Relaxed structures: CdO

In CdO, one Cd atom in 16 was replaced by Al, Ga or In. All runs used one cell of 32 atoms, in which the atoms and the lattice relaxed.

CdO (F-43m), relaxed in PBEsol (Quantum ESPRESSO):
{"group": "F-43m", "cell": {"a": 5.057}, "sites": [["Cd", "4a", 0, 0, 0], ["O", "4c", 0.25, 0.25, 0.25]]}

Al substituting for Cd in CdO (F-43m), 1 in 16, relaxed in r2SCAN (VASP):
{"group": "I-43m", "cell": {"a": 10.081}, "sites": [["Al", "2a", 0, 0, 0], ["Cd", "6b", 0, 0, 0.5], ["Cd", "24g", 0.0024, 0.246, 0.754], ["O", "8c", 0.1028, 0.1028, 0.8972], ["O", "24g", 0.1254, 0.3728, 0.6272]]}

Al substituting for Cd in CdO (F-43m), 1 in 16, relaxed in LDA (CP2K):
{"group": "I-43m", "cell": {"a": 9.945}, "sites": [["Al", "2a", 0, 0, 0], ["Cd", "6b", 0, 0, 0.5], ["Cd", "24g", 0.0027, 0.2461, 0.7539], ["O", "8c", 0.1035, 0.1035, 0.8965], ["O", "24g", 0.1255, 0.373, 0.627]]}

Ga substituting for Cd in CdO (F-43m), 1 in 16, relaxed in r2SCAN (VASP):
{"group": "I-43m", "cell": {"a": 10.115}, "sites": [["Cd", "6b", 0, 0, 0.5], ["Cd", "24g", 0.0013, 0.2474, 0.7526], ["Ga", "2a", 0, 0, 0], ["O", "8c", 0.1074, 0.1074, 0.8926], ["O", "24g", 0.1252, 0.3733, 0.6267]]}

Ga substituting for Cd in CdO (F-43m), 1 in 16, relaxed in PBEsol (Quantum ESPRESSO):
{"group": "I-43m", "cell": {"a": 10.044}, "sites": [["Cd", "6b", 0, 0, 0.5], ["Cd", "24g", 0.0013, 0.2475, 0.7525], ["Ga", "2a", 0, 0, 0], ["O", "8c", 0.1081, 0.1081, 0.8919], ["O", "24g", 0.1252, 0.3733, 0.6267]]}

Ga substituting for Cd in CdO (F-43m), 1 in 16, relaxed in LDA (CP2K):
{"group": "I-43m", "cell": {"a": 9.979}, "sites": [["Cd", "6b", 0, 0, 0.5], ["Cd", "24g", 0.0015, 0.2476, 0.7524], ["Ga", "2a", 0, 0, 0], ["O", "8c", 0.1083, 0.1083, 0.8917], ["O", "24g", 0.1254, 0.3735, 0.6265]]}

In substituting for Cd in CdO (F-43m), 1 in 16, relaxed in r2SCAN (VASP):
{"group": "I-43m", "cell": {"a": 10.186}, "sites": [["Cd", "6b", 0, 0, 0.5], ["Cd", "24g", 0.0004, 0.2508, 0.7492], ["In", "2a", 0, 0, 0], ["O", "8c", 0.1182, 0.1182, 0.8818], ["O", "24g", 0.1251, 0.1251, 0.374]]}

In substituting for Cd in CdO (F-43m), 1 in 16, relaxed in PBEsol (Quantum ESPRESSO):
{"group": "I-43m", "cell": {"a": 10.112}, "sites": [["Cd", "6b", 0, 0, 0.5], ["Cd", "24g", 0.0004, 0.2509, 0.7491], ["In", "2a", 0, 0, 0], ["O", "8c", 0.1185, 0.1185, 0.8815], ["O", "24g", 0.1251, 0.1251, 0.3741]]}

In substituting for Cd in CdO (F-43m), 1 in 16, relaxed in LDA (CP2K):
{"group": "I-43m", "cell": {"a": 10.049}, "sites": [["Cd", "6b", 0, 0, 0.5], ["Cd", "24g", 0.0003, 0.251, 0.749], ["In", "2a", 0, 0, 0], ["O", "8c", 0.1191, 0.1191, 0.8809], ["O", "24g", 0.125, 0.125, 0.3741]]}
